Relaxed structures: CaMg8Pd4

In CaMg8Pd4, one Pd atom in 8 was replaced by Cu or Ag. All runs used one cell of 26 atoms, in which the atoms and the lattice relaxed.

CaMg8Pd4 (C2/m), relaxed in r2SCAN:
{"group": "C2/m", "cell": {"a": 10.938, "b": 9.378, "c": 5.671, "beta": 120.99}, "sites": [["Ca", "2a", 0, 0, 0], ["Mg", "4g", 0, 0.3346, 0], ["Mg", "4h", 0, 0.223, 0.5], ["Mg", "4i", 0.1653, 0.5, 0.6664], ["Mg", "4i", 0.223, 0, 0.7227], ["Pd", "4e", 0.25, 0.25, 0], ["Pd", "4f", 0.25, 0.25, 0.5]]}

CaMg8Pd4 (C2/m), relaxed in r2SCAN+D3(BJ)-ATM:
{"group": "C2/m", "cell": {"a": 10.884, "b": 9.33, "c": 5.645, "beta": 121.0}, "sites": [["Ca", "2a", 0, 0, 0], ["Mg", "4g", 0, 0.335, 0], ["Mg", "4h", 0, 0.2227, 0.5], ["Mg", "4i", 0.165, 0.5, 0.666], ["Mg", "4i", 0.2227, 0, 0.7225], ["Pd", "4e", 0.25, 0.25, 0], ["Pd", "4f", 0.25, 0.25, 0.5]]}

Cu substituting for Pd in CaMg8Pd4 (C2/m), 1 in 8, relaxed in r2SCAN:
26
Lattice="-4.6985 -4.7149 -2.8472 4.7187 -4.7416 -2.8362 4.732 -4.6563 8.3881" pbc="T T T"
Mg 2.137 -9.455 -2.885
Mg 0.022 -7.346 -2.874
Mg -1.519 -4.761 -2.858
Pd 2.406 -7.058 -1.551
Cu -2.349 -2.357 -1.424
Pd 2.359 -2.371 -1.418
Mg 3.185 -9.412 -0.076
Mg 0.031 -6.256 -0.084
Mg 4.734 -6.823 -0.042
Mg 2.642 -4.727 -0.037
Mg 0.048 -3.177 0.003
Ca 0 0 0
Pd 2.371 -11.744 1.311
Pd 2.376 -7.056 1.352
Pd 2.381 -2.369 1.394
Mg 4.704 -10.936 2.701
Mg 2.111 -9.386 2.742
Mg 0.018 -7.29 2.747
Mg 4.721 -7.856 2.789
Mg 1.568 -4.701 2.781
Ca 4.725 -4.699 2.776
Pd 2.366 -2.328 4.194
Pd 2.346 -7.055 4.255
Mg 6.271 -9.351 5.563
Mg 4.73 -6.767 5.579
Mg 2.615 -4.658 5.59

Cu substituting for Pd in CaMg8Pd4 (C2/m), 1 in 8, relaxed in PBEsol:
26
Lattice="-4.683 -4.6964 -2.8281 4.6972 -4.7188 -2.8145 4.7138 -4.6433 8.345" pbc="T T T"
Mg 2.121 -9.414 -2.86
Mg 0.019 -7.318 -2.85
Mg -1.526 -4.741 -2.839
Pd 2.393 -7.028 -1.533
Pd 2.349 -2.359 -1.407
Cu -2.341 -2.348 -1.414
Mg 3.156 -9.373 -0.067
Mg 0.03 -6.244 -0.074
Mg 4.712 -6.791 -0.037
Mg 2.633 -4.706 -0.032
Mg 0.047 -3.154 0.002
Ca 0 0 0
Pd 2.364 -7.029 1.351
Pd 2.372 -2.359 1.389
Mg 4.681 -10.905 2.7
Mg 2.095 -9.352 2.734
Mg 0.016 -7.267 2.74
Mg 4.699 -7.815 2.776
Mg 1.572 -4.685 2.769
Ca 4.706 -4.681 2.765
Pd 7.039 -7.003 4.141
Pd 2.335 -7.031 4.235
Pd 2.357 -2.322 4.173
Mg 6.254 -9.317 5.542
Mg 4.71 -6.74 5.552
Mg 2.607 -4.644 5.562

Ag substituting for Pd in CaMg8Pd4 (C2/m), 1 in 8, relaxed in r2SCAN:
26
Lattice="-4.7018 -4.7191 -2.8561 4.742 -4.7592 -2.8564 4.7418 -4.6914 8.4557" pbc="T T T"
Mg 2.155 -9.51 -2.861
Mg 0.006 -7.37 -2.849
Mg 1.554 -4.692 -2.819
Pd 2.399 -7.108 -1.472
Ag -2.351 -2.36 -1.428
Pd 2.371 -2.38 -1.428
Mg 0.032 -6.28 -0.059
Mg 3.205 -9.459 -0.049
Mg 4.75 -6.855 -0.033
Mg 2.653 -4.75 -0.029
Mg 0.074 -3.19 0.028
Ca 0 0 0
Pd 2.404 -11.794 1.335
Pd 2.391 -7.085 1.372
Pd 2.378 -2.376 1.408
Mg 4.708 -10.98 2.715
Mg 2.129 -9.419 2.772
Mg 4.75 -7.889 2.802
Mg 0.032 -7.314 2.776
Mg 1.577 -4.711 2.792
Ca 4.742 -4.725 2.8
Pd 2.383 -7.062 4.215
Pd 2.371 -2.346 4.228
Mg 3.228 -9.478 5.562
Mg 4.776 -6.799 5.592
Mg 2.627 -4.659 5.604

Ag substituting for Pd in CaMg8Pd4 (C2/m), 1 in 8, relaxed in PBEsol:
26
Lattice="-4.6862 -4.6998 -2.8349 4.7187 -4.7332 -2.8335 4.7205 -4.6783 8.4121" pbc="T T T"
Mg 2.136 -9.464 -2.835
Mg 0.001 -7.339 -2.823
Mg 1.555 -4.671 -2.799
Pd 2.383 -7.075 -1.455
Pd 2.359 -2.367 -1.417
Ag -2.343 -2.35 -1.417
Mg 3.174 -9.417 -0.039
Mg 4.726 -6.82 -0.026
Mg 0.028 -6.266 -0.046
Mg 2.64 -4.727 -0.023
Mg 0.068 -3.164 0.026
Ca 0 0 0
Pd 2.387 -11.746 1.341
Pd 2.376 -7.056 1.372
Pd 2.366 -2.365 1.403
Mg 4.685 -10.947 2.718
Mg 2.113 -9.385 2.766
Mg 4.725 -7.846 2.79
Mg 0.027 -7.291 2.77
Mg 1.579 -4.694 2.782
Ca 4.72 -4.706 2.789
Pd 2.37 -7.037 4.198
Pd 2.36 -2.339 4.206
Mg 3.198 -9.441 5.542
Mg 4.752 -6.772 5.566
Mg 2.617 -4.647 5.578

Ag substituting for Pd in CaMg8Pd4 (C2/m), 1 in 8, relaxed in r2SCAN+D3(BJ)-ATM:
26
Lattice="-4.6783 -4.695 -2.8415 4.7147 -4.7314 -2.8416 4.7146 -4.6676 8.4183" pbc="T T T"
Mg 2.136 -9.457 -2.845
Mg 0.004 -7.333 -2.833
Mg 1.541 -4.668 -2.806
Pd 2.383 -7.069 -1.463
Pd 2.357 -2.366 -1.421
Ag -2.339 -2.348 -1.421
Mg 0.029 -6.244 -0.055
Mg 3.188 -9.408 -0.046
Mg 4.722 -6.814 -0.031
Mg 2.639 -4.723 -0.027
Mg 0.069 -3.175 0.027
Ca 0 0 0
Pd 2.388 -11.732 1.334
Pd 2.376 -7.047 1.368
Pd 2.363 -2.362 1.402
Mg 4.682 -10.919 2.708
Mg 2.112 -9.371 2.762
Mg 4.722 -7.85 2.79
Mg 0.029 -7.28 2.766
Mg 1.563 -4.686 2.782
Ca 4.715 -4.699 2.788
Pd 2.368 -7.025 4.198
Pd 2.357 -2.334 4.209
Mg 3.21 -9.426 5.541
Mg 4.747 -6.761 5.568
Mg 2.615 -4.637 5.581
